Relaxed structures: In4Se3

Films of In4Se3 were cut with (100) or (110) faces. Each has the bulk's composition, and bare surfaces. The in-plane lattice was held at the bulk's, and all atoms relaxed.

In4Se3 (Pnnm), relaxed in LDA:
{"group": "Pnnm", "cell": {"a": 12.119, "b": 14.695, "c": 4.093}, "sites": [["In", "4g", 0.0239, 0.6842, 0.5], ["In", "4g", 0.1021, 0.9237, 0.5], ["In", "4g", 0.1436, 0.526, 0.5], ["In", "4g", 0.1605, 0.2062, 0.5], ["Se", "4g", 0.1375, 0.77, 0], ["Se", "4g", 0.1478, 0.0888, 0], ["Se", "4g", 0.1563, 0.4146, 0]]}

The (100) surface of In4Se3 (Pnnm), 12.1 Å film, relaxed in LDA:
28
Lattice="14.6953 0 0 0 4.0931 0 0 0 24.5406" pbc="T T F"
In 4.74 2.047 5.973
Se 3.482 0 7.525
In 1.19 2.047 7.463
In 7.255 2.047 7.673
Se 9.164 0 8.067
Se 12.842 0 8.087
In 11.135 2.047 8.619
In 4.389 0 9.978
Se 6.1 2.047 10.225
Se 1.011 2.047 10.328
In 14.024 0 10.486
In 8.38 0 11.02
Se 10.573 2.047 11.157
In 2.668 0 12.154
In 12.027 0 12.386
Se 4.122 2.047 13.384
In 6.315 0 13.52
In 0.671 0 14.055
Se 13.685 2.047 14.213
Se 8.595 2.047 14.315
In 10.306 0 14.562
In 3.56 2.047 15.922
Se 1.853 0 16.453
Se 5.531 0 16.473
In 7.441 2.047 16.868
Se 11.214 0 17.016
In 13.505 2.047 17.078
In 9.955 2.047 18.568

The (110) surface of In4Se3 (Pnnm), 9.3 Å film, relaxed in LDA:
28
Lattice="4.0931 0 0 0 19.0482 0 0 0 21.0249" pbc="T T F"
Se 0 3.495 6.066
In 0 13.622 6.153
Se 2.047 18.74 6.55
In 2.047 4.681 7.138
Se 2.047 15.17 7.622
In 0 17.343 7.619
In 2.047 7.349 7.912
In 0 1.466 8.046
Se 0 11.79 8.445
In 2.047 10.089 8.547
Se 2.047 3.493 9.549
Se 0 7.228 9.746
In 2.047 13.653 9.808
In 0 17.967 10.298
In 0 4.709 10.727
In 2.047 9.022 11.217
Se 0 15.447 11.278
Se 2.047 0.135 11.476
In 2.047 12.587 12.478
Se 0 10.886 12.579
In 0 2.162 12.979
In 2.047 15.327 13.113
In 0 5.333 13.406
Se 2.047 7.506 13.403
In 2.047 17.995 13.887
Se 2.047 3.936 14.475
In 0 9.054 14.872
Se 0 0.132 14.959
